RuCoCu2 (Fm-3m)

RuCoCu2 was modelled from RuCoAl2 (Fm-3m; itself made from RuAl by substitution) by replacing Al by Cu.

How was it computed?
VASP relaxed the cell in PBE, with PBE PAW potentials (Co, Cu, Ru_pv), a 500 eV cutoff, Gaussian smearing of 0.1 eV. A copy was also relaxed with the machine-learned potential SevenNet-l3i5.

Computing times, on virtual CPUs of a shared server
Method | k-points | One run
PBE (VASP) | 12×12×12 | 3.6 min on 1 CPU
SevenNet-l3i5 | n/a | under 1 s on 1 CPU
One run is the wall time to compute the 4-atom cell from scratch, at fixed geometry with those k-points, plus any analysis of its bands, orbitals and charges, which differs between methods.

A machine-learned potential finds that this structure, once disturbed, distorts and gains at least 115 meV per atom. The plasma energy is the unscreened one, from the bands' slopes on the Fermi surface, which was sampled on a fine grid of its own, and not on the k-mesh. It is not the plasmon's energy, which is shifted by transitions between bands. Among metals that have been measured, Drude fits to optical data mostly come within 10% of such values for simple and noble metals. They are up to about 40% lower for transition metals and their compounds, and lower still for strongly correlated ones. Bulk RuCoCu2 was computed with parallel spins. At its relaxed geometry under PBE, one antiparallel start ends about 70 meV per magnetic atom higher, and no other order was tried.

Where are the atoms?
The crystal is cubic (Fm-3m). Its primitive cell in POSCAR format:
RuCoCu2
1.0
0 2.9207 2.9207
2.9207 0 2.9207
2.9207 2.9207 0
Cu Co Ru
2 1 1
Direct
0.25 0.25 0.25
0.75 0.75 0.75
0 0 0
0.5 0.5 0.5

What is known of its stability?
At 0 K, SevenNet-l3i5 finds almost no stiffness against one strain. In PBE it is unstable against its elements.

What does the calculation predict?
Property | PBE | SevenNet-l3i5
Formation energy (eV/atom) | 0.389 | 0.348
Spin moment per atom (μB) | 0.76 | n/a
Volume per atom (Å³) | 12.46 | 12.56
Drude plasma energy (mean over directions), in eV | 4.33 | n/a

It has no band gap in PBE, and the states at the Fermi level are mainly Co d and Ru d.